Monoclinic Ta2CrWN2 from first principles

Ta2CrWN2 was modelled from TaMoN (P4/nmm) by making a 2 + 2 superlattice of Mo and W (100) planes, then replacing Mo by Cr.

VASP relaxed the cell in r2SCAN, with PBE PAW potentials (N, Cr, Ta_pv, W_sv), a 520 eV cutoff, Gaussian smearing of 0.1 eV. A copy was also relaxed with the machine-learned potential SevenNet-0.

Computing times, on virtual CPUs of a shared Intel Xeon server
Method | k-points | One run
r2SCAN (VASP) | 10×5×4 | not given
r2SCAN (GPAW) | 10×5×4 | 14 min on 8 CPUs
MS-PBEl (VASP) | 10×5×4 | not given
SevenNet-0 | n/a | under 1 s on 1 CPU
One run is the wall time to compute the 12-atom cell from scratch, at fixed geometry with those k-points, plus any analysis of its bands, orbitals and charges, which differs between methods.

The properties listed below are for a state with no moment on Cr. The density of states is a broadened average over interpolated bands, and can be 20% or more from the value at the Fermi level itself.

data_Ta2CrWN2
_symmetry_space_group_name_H-M 'P21/m'
_symmetry_Int_Tables_number 11
_cell_length_a 6.083
_cell_length_b 3.047
_cell_length_c 7.63
_cell_angle_alpha 90
_cell_angle_beta 90.32
_cell_angle_gamma 90
loop_
_atom_site_label
_atom_site_fract_x
_atom_site_fract_y
_atom_site_fract_z
N1 0.3736 0.25 0.8761
N2 0.1259 0.75 0.1306
W1 0.365 0.25 0.59
Cr1 0.1197 0.75 0.4055
Ta1 0.3723 0.25 0.1736
Ta2 0.8799 0.25 0.1724

Formation energy (eV/atom): r2SCAN gives −0.808, SevenNet-0 gives −0.770
Volume per atom (Å³): r2SCAN gives 11.79, SevenNet-0 gives 11.90
Bulk modulus (GPa): SevenNet-0 gives 269
Density of states within 0.4 eV of E_F (states/eV per atom): r2SCAN gives 0.30

It has no band gap in r2SCAN, and the states at the Fermi level are mainly Cr d and Ta d.

At 0 K, SevenNet-0 finds no imaginary vibration in a supercell of 24 atoms.